Relaxed structures: PbS

Biaxial strain was applied to PbS in the (001) plane. Positive strain is tensile. The atoms and the rest of the lattice relaxed, so that the only stress is the imposed one.

PbS (Fm-3m), -1.5% biaxial strain in the (001) plane, relaxed in r2SCAN (VASP):
{"group": "I4/mmm", "cell": {"a": 4.161, "c": 5.998}, "sites": [["Pb", "2a", 0, 0, 0], ["S", "2b", 0, 0, 0.5]]}

PbS (Fm-3m), -1.5% biaxial strain in the (001) plane, relaxed in PBEsol (VASP):
{"group": "I4/mmm", "cell": {"a": 4.111, "c": 5.922}, "sites": [["Pb", "2a", 0, 0, 0], ["S", "2b", 0, 0, 0.5]]}

PbS (Fm-3m), -1.5% biaxial strain in the (001) plane, relaxed in LAK (VASP):
{"group": "I4/mmm", "cell": {"a": 4.248, "c": 6.133}, "sites": [["Pb", "2a", 0, 0, 0], ["S", "2b", 0, 0, 0.5]]}

PbS (Fm-3m), +1.5% biaxial strain in the (001) plane, relaxed in r2SCAN (VASP):
{"group": "I4/mmm", "cell": {"a": 4.288, "c": 5.952}, "sites": [["Pb", "2a", 0, 0, 0], ["S", "2b", 0, 0, 0.5]]}

PbS (Fm-3m), +1.5% biaxial strain in the (001) plane, relaxed in PBEsol (VASP):
{"group": "I4/mmm", "cell": {"a": 4.236, "c": 5.884}, "sites": [["Pb", "2a", 0, 0, 0], ["S", "2b", 0, 0, 0.5]]}

PbS (Fm-3m), +1.5% biaxial strain in the (001) plane, relaxed in LAK (VASP):
{"group": "I4/mmm", "cell": {"a": 4.378, "c": 6.069}, "sites": [["Pb", "2a", 0, 0, 0], ["S", "2b", 0, 0, 0.5]]}

PbS (Fm-3m), +3% biaxial strain in the (001) plane, relaxed in LAK (VASP):
{"group": "I4/mmm", "cell": {"a": 4.442, "c": 6.04}, "sites": [["Pb", "2a", 0, 0, 0], ["S", "2b", 0, 0, 0.5]]}

PbS (Fm-3m), +3% biaxial strain in the (001) plane, other dimensions held, relaxed in LAK (VASP):
{"group": "I4/mmm", "cell": {"a": 4.442, "c": 6.1}, "sites": [["Pb", "2a", 0, 0, 0], ["S", "2b", 0, 0, 0.5]]}
